Relaxed structures: BeSO4

In BeSO4, every Be atom was replaced by Mg, Zn or Cd. Each began in the structure of BeSO4, and the atoms and the lattice relaxed within its symmetry.

ZnSO4 (I-4), relaxed in PBEsol (VASP):
{"group": "I-4", "cell": {"a": 4.927, "c": 7.493}, "sites": [["O", "8g", 0.1464, 0.2019, 0.8888], ["S", "2a", 0, 0, 0], ["Zn", "2d", 0, 0.5, 0.75]]}
